Relaxed structures: W5Ge3Si7

Biaxial strain was applied to W5Ge3Si7 in the (001) plane. Positive strain is tensile. Indices refer to the conventional cell of the ordered crystal (Fmm2). On the tetragonal axes of the simpler crystal in which Si and Ge aren't told apart, (001) is of the type {001}. The atoms and the rest of the lattice relaxed, so that the only stress is the imposed one.

W5Ge3Si7 (Fmm2), +0.75% biaxial strain in the (001) plane, relaxed in PBE (VASP):
{"group": "Fmm2", "cell": {"a": 4.653, "b": 23.263, "c": 7.968}, "sites": [["Ge", "4a", 0, 0, 0.9336], ["Ge", "8c", 0, 0.1003, 0.4336], ["Si", "4a", 0, 0, 0.2608], ["Si", "8c", 0, 0.1019, 0.7632], ["Si", "8c", 0, 0.2002, 0.9366], ["Si", "8c", 0, 0.2015, 0.2649], ["W", "4a", 0, 0, 0.6024], ["W", "8c", 0, 0.1015, 0.1008], ["W", "8c", 0, 0.2011, 0.6024]]}

W5Ge3Si7 (Fmm2), +1.5% biaxial strain in the (001) plane, relaxed in PBE (VASP):
{"group": "Fmm2", "cell": {"a": 4.687, "b": 23.437, "c": 7.946}, "sites": [["Ge", "4a", 0, 0, 0.9338], ["Ge", "8c", 0, 0.1003, 0.4339], ["Si", "4a", 0, 0, 0.2608], ["Si", "8c", 0, 0.102, 0.7631], ["Si", "8c", 0, 0.2002, 0.9368], ["Si", "8c", 0, 0.2016, 0.2648], ["W", "4a", 0, 0, 0.6021], ["W", "8c", 0, 0.1016, 0.1007], ["W", "8c", 0, 0.2011, 0.6024]]}

W5Ge3Si7 (Fmm2), +2.25% biaxial strain in the (001) plane, relaxed in PBE (VASP):
{"group": "Fmm2", "cell": {"a": 4.722, "b": 23.61, "c": 7.926}, "sites": [["Ge", "4a", 0, 0, 0.066], ["Ge", "8c", 0, 0.1003, 0.5659], ["Si", "4a", 0, 0, 0.7392], ["Si", "8c", 0, 0.1021, 0.2369], ["Si", "8c", 0, 0.2002, 0.063], ["Si", "8c", 0, 0.2016, 0.7353], ["W", "4a", 0, 0, 0.3982], ["W", "8c", 0, 0.1016, 0.8995], ["W", "8c", 0, 0.2012, 0.3977]]}

W5Ge3Si7 (Fmm2), +2.25% biaxial strain in the (001) plane, other dimensions held, relaxed in PBE (VASP):
{"group": "Fmm2", "cell": {"a": 4.722, "b": 23.61, "c": 7.99}, "sites": [["Ge", "4a", 0, 0, 0.0661], ["Ge", "8c", 0, 0.1002, 0.5659], ["Si", "4a", 0, 0, 0.7396], ["Si", "8c", 0, 0.1021, 0.2372], ["Si", "8c", 0, 0.2002, 0.0628], ["Si", "8c", 0, 0.2017, 0.7355], ["W", "4a", 0, 0, 0.3979], ["W", "8c", 0, 0.1016, 0.8993], ["W", "8c", 0, 0.2012, 0.3975]]}
